Relaxed structures: Cd5HgSSe5

In Cd5HgSSe5, every Cd atom was replaced by Mg, Zn or Pb. Each began in the structure of Cd5HgSSe5, and the atoms and the lattice relaxed within its symmetry.

Cd5HgSSe5 (R3), relaxed in PBEsol (Quantum ESPRESSO):
{"group": "R3", "cell": {"a": 7.416, "c": 20.974}, "sites": [["Cd", "3a", 0, 0, 0.4963], ["Cd", "3a", 0, 0, 0.8359], ["Cd", "9b", 0.0045, 0.6798, 0.3347], ["Hg", "3a", 0, 0, 0.1633], ["S", "3a", 0, 0, 0.3751], ["Se", "3a", 0, 0, 0.0376], ["Se", "3a", 0, 0, 0.7098], ["Se", "9b", 0.0037, 0.6685, 0.2087]]}

Mg5HgSSe5 (R3), relaxed in PBEsol (Quantum ESPRESSO):
{"group": "R3", "cell": {"a": 7.268, "c": 20.386}, "sites": [["Hg", "3a", 0, 0, 0.1627], ["Mg", "3a", 0, 0, 0.4953], ["Mg", "3a", 0, 0, 0.8367], ["Mg", "9b", 0.0068, 0.6823, 0.3357], ["S", "3a", 0, 0, 0.3744], ["Se", "3a", 0, 0, 0.0334], ["Se", "3a", 0, 0, 0.7105], ["Se", "9b", 0.0044, 0.6764, 0.5428]]}

Mg5HgSSe5 (R3), relaxed in r2SCAN (VASP):
{"group": "R3", "cell": {"a": 7.275, "c": 20.474}, "sites": [["Hg", "3a", 0, 0, 0.1635], ["Mg", "3a", 0, 0, 0.495], ["Mg", "3a", 0, 0, 0.8361], ["Mg", "9b", 0.0064, 0.6813, 0.3354], ["S", "3a", 0, 0, 0.3741], ["Se", "3a", 0, 0, 0.0338], ["Se", "3a", 0, 0, 0.7105], ["Se", "9b", 0.0053, 0.6592, 0.2097]]}

Zn5HgSSe5 (R3), relaxed in PBEsol (Quantum ESPRESSO):
{"group": "R3", "cell": {"a": 6.92, "c": 19.707}, "sites": [["Hg", "3a", 0, 0, 0.1644], ["S", "3a", 0, 0, 0.373], ["Se", "3a", 0, 0, 0.0323], ["Se", "3a", 0, 0, 0.7124], ["Se", "9b", 0.0072, 0.6497, 0.2109], ["Zn", "3a", 0, 0, 0.4923], ["Zn", "3a", 0, 0, 0.8367], ["Zn", "9b", 0.0056, 0.6584, 0.0015]]}

Zn5HgSSe5 (R3), relaxed in r2SCAN (VASP):
{"group": "R3", "cell": {"a": 6.969, "c": 19.843}, "sites": [["Hg", "3a", 0, 0, 0.8351], ["S", "3a", 0, 0, 0.6269], ["Se", "3a", 0, 0, 0.288], ["Se", "3a", 0, 0, 0.9673], ["Se", "9b", 0.0248, 0.6849, 0.1224], ["Zn", "3a", 0, 0, 0.1638], ["Zn", "3a", 0, 0, 0.5073], ["Zn", "9b", 0.0129, 0.6742, 0.332]]}

Pb5HgSSe5 (R3), relaxed in PBEsol (Quantum ESPRESSO):
{"group": "R3", "cell": {"a": 8.637, "c": 18.496}, "sites": [["Hg", "3a", 0, 0, 0.1692], ["Pb", "3a", 0, 0, 0.5191], ["Pb", "3a", 0, 0, 0.8507], ["Pb", "9b", 0.0126, 0.6676, 0.02], ["S", "3a", 0, 0, 0.369], ["Se", "3a", 0, 0, 0.0157], ["Se", "3a", 0, 0, 0.6906], ["Se", "9b", 0.0293, 0.6673, 0.858]]}

Pb5HgSSe5 (R3), relaxed in r2SCAN (VASP):
{"group": "R3", "cell": {"a": 8.727, "c": 18.806}, "sites": [["Hg", "3a", 0, 0, 0.168], ["Pb", "3a", 0, 0, 0.5182], ["Pb", "3a", 0, 0, 0.85], ["Pb", "9b", 0.0129, 0.6677, 0.0186], ["S", "3a", 0, 0, 0.3708], ["Se", "3a", 0, 0, 0.0162], ["Se", "3a", 0, 0, 0.6922], ["Se", "9b", 0.0302, 0.6672, 0.8591]]}

Zn5HgSSe5 (R3), held on the lattice of Cd5HgSSe5, relaxed in HSE06 (VASP):
{"group": "R3", "cell": {"a": 7.485, "c": 21.166}, "sites": [["Hg", "3a", 0, 0, 0.165], ["S", "3a", 0, 0, 0.3738], ["Se", "3a", 0, 0, 0.0348], ["Se", "3a", 0, 0, 0.7101], ["Se", "9b", 0.0031, 0.6522, 0.2097], ["Zn", "3a", 0, 0, 0.497], ["Zn", "3a", 0, 0, 0.8355], ["Zn", "9b", 0.0045, 0.6774, 0.3343]]}

Zn5HgSSe5 (R3), held on the lattice of Cd5HgSSe5, relaxed in PBEsol (Quantum ESPRESSO):
{"group": "R3", "cell": {"a": 7.416, "c": 20.974}, "sites": [["Hg", "3a", 0, 0, 0.8348], ["S", "3a", 0, 0, 0.6262], ["Se", "3a", 0, 0, 0.2896], ["Se", "3a", 0, 0, 0.9657], ["Se", "9b", 0.0192, 0.6825, 0.1235], ["Zn", "3a", 0, 0, 0.1644], ["Zn", "3a", 0, 0, 0.5038], ["Zn", "9b", 0.0107, 0.6713, 0.3323]]}

Zn5HgSSe5 (R3), held on the lattice of Cd5HgSSe5, relaxed in r2SCAN (VASP):
{"group": "R3", "cell": {"a": 7.478, "c": 21.143}, "sites": [["Hg", "3a", 0, 0, 0.8352], ["S", "3a", 0, 0, 0.6263], ["Se", "3a", 0, 0, 0.2896], ["Se", "3a", 0, 0, 0.966], ["Se", "9b", 0.0204, 0.6837, 0.1234], ["Zn", "3a", 0, 0, 0.1645], ["Zn", "3a", 0, 0, 0.5029], ["Zn", "9b", 0.011, 0.6722, 0.3324]]}
